Au2ZnSnSe3S (Cm)

Au2ZnSnSe3S was modelled from Cu2CdSnSe4 (I-42m) by replacing 25% of the Se by S in an ordered pattern, then replacing Cd by Zn, then replacing Cu by Au.

Our DFT code relaxed the cell in r2SCAN, with our DFT code's soft PAW datasets, plane waves to 500 eV, Gaussian smearing of 0.02 eV. That geometry also served for G0W0@HSE06 (VASP).

Computing times, on virtual CPUs of a shared AMD EPYC server
Method | k-points | One run
r2SCAN (our DFT code) | 6×6×6 | 2.9 min on 1 CPU
MS2 (VASP) | 6×6×6 | not given
r2SCAN0 (our DFT code) | 3×3×3 | 1.7 min on 2 CPUs
HSE06 (our DFT code) | 3×3×3 | 1.9 min on 1 CPU
G0W0@HSE06 (VASP) | 3×3×3 | not given
evGW0@r2SCAN (VASP) | 3×3×3 | not given
One run is the wall time to compute the 8-atom cell from scratch, at fixed geometry with those k-points, plus any analysis of its bands, orbitals and charges, which differs between methods. Semilocal runs correct the energies, forces and stresses of r2SCAN0 (our DFT code) and HSE06 (our DFT code) for a coarse k-mesh, and a single run's time leaves them out.

A machine-learned potential finds that this structure, once disturbed, distorts and gains at least 14 meV per atom. The G0W0@HSE06 gap is rough, as its basis and k-mesh aren't fully converged. The formation energy's elemental references include the S8 molecule.

The crystal is monoclinic (Cm). Its primitive cell in POSCAR format:
Au2ZnSnSe3S
1.0
-2.7947 2.7947 6.1044
2.8755 -2.8755 6.1847
2.842 2.9228 -6.1445
Au S Se Zn Sn
2 1 3 1 1
Direct
0.1856 0.7895 0.4482
0.7373 0.3413 0.5518
0.1526 0.6138 0
0.3461 0.3631 0.4815
0.6537 0.0873 0
0.8645 0.8816 0.5185
0.0319 0.9584 0
0.5284 0.465 0

Property | Method and value
Band gap (eV) | r2SCAN gives 0.17, G0W0@HSE06 gives 0.70
Formation energy (eV/atom) | r2SCAN gives −0.295
Volume per atom (Å³) | r2SCAN gives 25.10
Highest TO phonon at Γ (cm⁻¹) | r2SCAN gives 314

The r2SCAN gap is so narrow that the bands may be crossed or inverted. The self-consistent evGW0@r2SCAN in the program VASP gives a band gap of 0.51 eV. r2SCAN0 typically makes a semiconductor's gap 0.7 eV too wide. The hybrid r2SCAN0 in our DFT code disagrees on the band gap, giving 1.38 eV. Local-orbital PBEsol in the program SIESTA disagrees on the formation energy, giving −0.123 eV/atom.

At 0 K, r2SCAN finds it unstable, with imaginary vibration at the zone centre (down to 44i cm⁻¹).